Relaxed structures: YGeS

In YGeS, every Y atom was replaced by Sc, La or Lu. Each began in the structure of YGeS, and the atoms and the lattice relaxed within its symmetry.

YGeS (P4/nmm), relaxed in PBEsol (our DFT code):
{"group": "P4/nmm", "origin": 2, "cell": {"a": 3.733, "c": 8.698}, "sites": [["Ge", "2a", 0.25, 0.75, 0], ["S", "2c", 0.25, 0.25, 0.3772], ["Y", "2c", 0.25, 0.25, 0.703]]}

YGeS (P4/nmm), relaxed in optB88-vdW (VASP):
{"group": "P4/nmm", "origin": 2, "cell": {"a": 3.797, "c": 8.796}, "sites": [["Ge", "2a", 0.25, 0.75, 0], ["S", "2c", 0.25, 0.25, 0.3767], ["Y", "2c", 0.25, 0.25, 0.7019]]}

YGeS (P4/nmm), relaxed in r2SCAN+SOC (our DFT code):
{"group": "P4/nmm", "origin": 2, "cell": {"a": 3.769, "c": 8.84}, "sites": [["Ge", "2a", 0.25, 0.75, 0], ["S", "2c", 0.25, 0.25, 0.3774], ["Y", "2c", 0.25, 0.25, 0.7036]]}

YGeS (P4/nmm), relaxed in rMS-RPBEl (VASP):
{"group": "P4/nmm", "origin": 2, "cell": {"a": 3.785, "c": 8.852}, "sites": [["Ge", "2a", 0.25, 0.75, 0], ["S", "2c", 0.25, 0.25, 0.3769], ["Y", "2c", 0.25, 0.25, 0.7039]]}

YGeS (P4/nmm), relaxed in HISS (our DFT code):
{"group": "P4/nmm", "origin": 2, "cell": {"a": 3.756, "c": 8.819}, "sites": [["Ge", "2a", 0.25, 0.75, 0], ["S", "2c", 0.25, 0.25, 0.3786], ["Y", "2c", 0.25, 0.25, 0.7039]]}

YGeS (P4/nmm), relaxed in HSE06 (our DFT code):
{"group": "P4/nmm", "origin": 2, "cell": {"a": 3.763, "c": 8.819}, "sites": [["Ge", "2a", 0.25, 0.75, 0], ["S", "2c", 0.25, 0.25, 0.3785], ["Y", "2c", 0.25, 0.25, 0.7039]]}

YGeS (P4/nmm), relaxed in rev-vdW-DF2 (CP2K):
{"group": "P4/nmm", "origin": 2, "cell": {"a": 3.794, "c": 8.739}, "sites": [["Ge", "2a", 0.25, 0.75, 0], ["S", "2c", 0.25, 0.25, 0.3767], ["Y", "2c", 0.25, 0.25, 0.7007]]}

ScGeS (P4/nmm), relaxed in r2SCAN (our DFT code):
{"group": "P4/nmm", "origin": 2, "cell": {"a": 3.609, "c": 8.373}, "sites": [["Ge", "2a", 0.25, 0.75, 0], ["S", "2c", 0.25, 0.25, 0.3779], ["Sc", "2c", 0.25, 0.25, 0.702]]}

ScGeS (P4/nmm), relaxed in PBEsol (our DFT code):
{"group": "P4/nmm", "origin": 2, "cell": {"a": 3.578, "c": 8.236}, "sites": [["Ge", "2a", 0.25, 0.75, 0], ["S", "2c", 0.25, 0.25, 0.3782], ["Sc", "2c", 0.25, 0.25, 0.7025]]}

ScGeS (P4/nmm), relaxed in optB88-vdW (VASP):
{"group": "P4/nmm", "origin": 2, "cell": {"a": 3.644, "c": 8.354}, "sites": [["Ge", "2a", 0.25, 0.75, 0], ["S", "2c", 0.25, 0.25, 0.3775], ["Sc", "2c", 0.25, 0.25, 0.7002]]}

ScGeS (P4/nmm), relaxed in r2SCAN+SOC (our DFT code):
{"group": "P4/nmm", "origin": 2, "cell": {"a": 3.608, "c": 8.373}, "sites": [["Ge", "2a", 0.25, 0.75, 0], ["S", "2c", 0.25, 0.25, 0.3779], ["Sc", "2c", 0.25, 0.25, 0.702]]}

ScGeS (P4/nmm), relaxed in rMS-RPBEl (VASP):
{"group": "P4/nmm", "origin": 2, "cell": {"a": 3.628, "c": 8.408}, "sites": [["Ge", "2a", 0.25, 0.75, 0], ["S", "2c", 0.25, 0.25, 0.3776], ["Sc", "2c", 0.25, 0.25, 0.7029]]}

ScGeS (P4/nmm), relaxed in HISS (our DFT code):
{"group": "P4/nmm", "origin": 2, "cell": {"a": 3.597, "c": 8.335}, "sites": [["Ge", "2a", 0.25, 0.75, 0], ["S", "2c", 0.25, 0.25, 0.3793], ["Sc", "2c", 0.25, 0.25, 0.7023]]}

ScGeS (P4/nmm), relaxed in HSE06 (our DFT code):
{"group": "P4/nmm", "origin": 2, "cell": {"a": 3.607, "c": 8.335}, "sites": [["Ge", "2a", 0.25, 0.75, 0], ["S", "2c", 0.25, 0.25, 0.3792], ["Sc", "2c", 0.25, 0.25, 0.7025]]}

ScGeS (P4/nmm), relaxed in rev-vdW-DF2 (CP2K):
{"group": "P4/nmm", "origin": 2, "cell": {"a": 3.635, "c": 8.303}, "sites": [["Ge", "2a", 0.25, 0.75, 0], ["S", "2c", 0.25, 0.25, 0.3774], ["Sc", "2c", 0.25, 0.25, 0.6992]]}

LaGeS (P4/nmm), relaxed in r2SCAN (our DFT code):
{"group": "P4/nmm", "origin": 2, "cell": {"a": 3.963, "c": 9.302}, "sites": [["Ge", "2a", 0.25, 0.75, 0], ["La", "2c", 0.25, 0.25, 0.7011], ["S", "2c", 0.25, 0.25, 0.3766]]}

LaGeS (P4/nmm), relaxed in PBEsol (our DFT code):
{"group": "P4/nmm", "origin": 2, "cell": {"a": 3.923, "c": 9.104}, "sites": [["Ge", "2a", 0.25, 0.75, 0], ["La", "2c", 0.25, 0.25, 0.6991], ["S", "2c", 0.25, 0.25, 0.3746]]}

LaGeS (P4/nmm), relaxed in optB88-vdW (VASP):
{"group": "P4/nmm", "origin": 2, "cell": {"a": 3.99, "c": 9.227}, "sites": [["Ge", "2a", 0.25, 0.75, 0], ["La", "2c", 0.25, 0.25, 0.6993], ["S", "2c", 0.25, 0.25, 0.3747]]}

LaGeS (P4/nmm), relaxed in r2SCAN+SOC (our DFT code):
{"group": "P4/nmm", "origin": 2, "cell": {"a": 3.962, "c": 9.301}, "sites": [["Ge", "2a", 0.25, 0.75, 0], ["La", "2c", 0.25, 0.25, 0.7013], ["S", "2c", 0.25, 0.25, 0.3766]]}

LaGeS (P4/nmm), relaxed in rMS-RPBEl (VASP):
{"group": "P4/nmm", "origin": 2, "cell": {"a": 3.957, "c": 9.325}, "sites": [["Ge", "2a", 0.25, 0.75, 0], ["La", "2c", 0.25, 0.25, 0.7016], ["S", "2c", 0.25, 0.25, 0.3757]]}

LaGeS (P4/nmm), relaxed in HISS (our DFT code):
{"group": "P4/nmm", "origin": 2, "cell": {"a": 3.941, "c": 9.309}, "sites": [["Ge", "2a", 0.25, 0.75, 0], ["La", "2c", 0.25, 0.25, 0.7021], ["S", "2c", 0.25, 0.25, 0.3781]]}

LaGeS (P4/nmm), relaxed in HSE06 (our DFT code):
{"group": "P4/nmm", "origin": 2, "cell": {"a": 3.946, "c": 9.291}, "sites": [["Ge", "2a", 0.25, 0.75, 0], ["La", "2c", 0.25, 0.25, 0.7012], ["S", "2c", 0.25, 0.25, 0.3773]]}

LaGeS (P4/nmm), relaxed in rev-vdW-DF2 (CP2K):
{"group": "P4/nmm", "origin": 2, "cell": {"a": 3.997, "c": 9.199}, "sites": [["Ge", "2a", 0.25, 0.75, 0], ["La", "2c", 0.25, 0.25, 0.6988], ["S", "2c", 0.25, 0.25, 0.3745]]}

LuGeS (P4/nmm), relaxed in r2SCAN (our DFT code):
{"group": "P4/nmm", "origin": 2, "cell": {"a": 3.698, "c": 8.629}, "sites": [["Ge", "2a", 0.25, 0.75, 0], ["Lu", "2c", 0.25, 0.25, 0.7045], ["S", "2c", 0.25, 0.25, 0.3784]]}

LuGeS (P4/nmm), relaxed in PBEsol (our DFT code):
{"group": "P4/nmm", "origin": 2, "cell": {"a": 3.667, "c": 8.505}, "sites": [["Ge", "2a", 0.25, 0.75, 0], ["Lu", "2c", 0.25, 0.25, 0.7042], ["S", "2c", 0.25, 0.25, 0.3786]]}

LuGeS (P4/nmm), relaxed in optB88-vdW (VASP):
{"group": "P4/nmm", "origin": 2, "cell": {"a": 3.735, "c": 8.623}, "sites": [["Ge", "2a", 0.25, 0.75, 0], ["Lu", "2c", 0.25, 0.25, 0.7028], ["S", "2c", 0.25, 0.25, 0.3782]]}

LuGeS (P4/nmm), relaxed in r2SCAN+SOC (our DFT code):
{"group": "P4/nmm", "origin": 2, "cell": {"a": 3.696, "c": 8.621}, "sites": [["Ge", "2a", 0.25, 0.75, 0], ["Lu", "2c", 0.25, 0.25, 0.7046], ["S", "2c", 0.25, 0.25, 0.3784]]}

LuGeS (P4/nmm), relaxed in rMS-RPBEl (VASP):
{"group": "P4/nmm", "origin": 2, "cell": {"a": 3.721, "c": 8.585}, "sites": [["Ge", "2a", 0.25, 0.75, 0], ["Lu", "2c", 0.25, 0.25, 0.7046], ["S", "2c", 0.25, 0.25, 0.3779]]}

LuGeS (P4/nmm), relaxed in HISS (our DFT code):
{"group": "P4/nmm", "origin": 2, "cell": {"a": 3.699, "c": 8.657}, "sites": [["Ge", "2a", 0.25, 0.75, 0], ["Lu", "2c", 0.25, 0.25, 0.7044], ["S", "2c", 0.25, 0.25, 0.3796]]}

LuGeS (P4/nmm), relaxed in HSE06 (our DFT code):
{"group": "P4/nmm", "origin": 2, "cell": {"a": 3.709, "c": 8.667}, "sites": [["Ge", "2a", 0.25, 0.75, 0], ["Lu", "2c", 0.25, 0.25, 0.7044], ["S", "2c", 0.25, 0.25, 0.3797]]}

ScGeS (P4/nmm), held on the lattice of YGeS, relaxed in r2SCAN (our DFT code):
{"group": "P4/nmm", "origin": 2, "cell": {"a": 3.769, "c": 8.84}, "sites": [["Ge", "2a", 0.25, 0.75, 0], ["S", "2c", 0.25, 0.25, 0.379], ["Sc", "2c", 0.25, 0.25, 0.6927]]}

ScGeS (P4/nmm), held on the lattice of YGeS, relaxed in PBEsol (our DFT code):
{"group": "P4/nmm", "origin": 2, "cell": {"a": 3.733, "c": 8.698}, "sites": [["Ge", "2a", 0.25, 0.75, 0], ["S", "2c", 0.25, 0.25, 0.3793], ["Sc", "2c", 0.25, 0.25, 0.6931]]}

ScGeS (P4/nmm), held on the lattice of YGeS, relaxed in optB88-vdW (VASP):
{"group": "P4/nmm", "origin": 2, "cell": {"a": 3.798, "c": 8.797}, "sites": [["Ge", "2a", 0.25, 0.75, 0], ["S", "2c", 0.25, 0.25, 0.3786], ["Sc", "2c", 0.25, 0.25, 0.6901]]}

ScGeS (P4/nmm), held on the lattice of YGeS, relaxed in r2SCAN+SOC (our DFT code):
{"group": "P4/nmm", "origin": 2, "cell": {"a": 3.769, "c": 8.84}, "sites": [["Ge", "2a", 0.25, 0.75, 0], ["S", "2c", 0.25, 0.25, 0.3791], ["Sc", "2c", 0.25, 0.25, 0.6929]]}

ScGeS (P4/nmm), held on the lattice of YGeS, relaxed in rMS-RPBEl (VASP):
{"group": "P4/nmm", "origin": 2, "cell": {"a": 3.785, "c": 8.852}, "sites": [["Ge", "2a", 0.25, 0.75, 0], ["S", "2c", 0.25, 0.25, 0.3788], ["Sc", "2c", 0.25, 0.25, 0.6933]]}

ScGeS (P4/nmm), held on the lattice of YGeS, relaxed in HISS (our DFT code):
{"group": "P4/nmm", "origin": 2, "cell": {"a": 3.756, "c": 8.818}, "sites": [["Ge", "2a", 0.25, 0.75, 0], ["S", "2c", 0.25, 0.25, 0.3807], ["Sc", "2c", 0.25, 0.25, 0.6958]]}

ScGeS (P4/nmm), held on the lattice of YGeS, relaxed in HSE06 (our DFT code):
{"group": "P4/nmm", "origin": 2, "cell": {"a": 3.763, "c": 8.82}, "sites": [["Ge", "2a", 0.25, 0.75, 0], ["S", "2c", 0.25, 0.25, 0.3807], ["Sc", "2c", 0.25, 0.25, 0.6958]]}

ScGeS (P4/nmm), held on the lattice of YGeS, relaxed in rev-vdW-DF2 (CP2K):
{"group": "P4/nmm", "origin": 2, "cell": {"a": 3.794, "c": 8.743}, "sites": [["Ge", "2a", 0.25, 0.75, 0], ["S", "2c", 0.25, 0.25, 0.379], ["Sc", "2c", 0.25, 0.25, 0.688]]}
